Monoclinic Y2ScInN4 from first principles

The starting structure is that of ScN (Fm-3m), with 1/2 of the Sc replaced by Y and 1/4 of the Sc replaced by In in one ordered arrangement.

PBE: plane-wave DFT (Quantum ESPRESSO), gave the structure
MACE-MPA-0: machine-learned potential, relaxed for itself

Computing times, on virtual CPUs of a shared server
Method | k-points | One run
PBE (Quantum ESPRESSO) | 8×8×4 | 99 s on 8 CPUs
MACE-MPA-0 | n/a | under 1 s on 1 CPU
One run is the wall time to compute the 8-atom cell from scratch, at fixed geometry with those k-points, plus any analysis of its bands, orbitals and charges, which differs between methods.

Monoclinic, Cm (No. 8), with a = 11.140 Å, b = 3.377 Å, c = 5.839 Å, β = 99.2°
N 2a (0.8746, 0, 0.616), 2a (0.3687, 0, 0.128), 2a (0.1317, 0, 0.370), 2a (0.6314, 0, 0.898)
Sc 2a (0.7490, 0, 0.246)
Y 2a (0.0008, 0, 0.007), 2a (0.2484, 0, 0.744)
In 2a (0.4955, 0, 0.493)

Y has 6 N at 2.35 to 2.48 Å; Sc has 6 N at 2.24 to 2.38 Å; In has 6 N at 2.34 to 2.60 Å.

Band gap (eV): PBE gives 1.00
Formation energy (eV/atom): PBE gives −1.227, MACE-MPA-0 gives −1.262
Volume per atom (Å³): PBE gives 13.55, MACE-MPA-0 gives 13.54
Bulk modulus (GPa): MACE-MPA-0 gives 155
Harmonic-mean electron mass (m_e): PBE gives 0.383
Harmonic-mean hole mass (m_e): PBE gives 0.56
Shear modulus (GPa): MACE-MPA-0 gives 100
Highest TO phonon at Γ (cm⁻¹): MACE-MPA-0 gives 564

In PBE the gap is indirect; the valence edge is mainly N p; the conduction edge is mainly Y d and Sc d.

At 0 K, PBE in the program GPAW finds no imaginary vibration at the zone centre.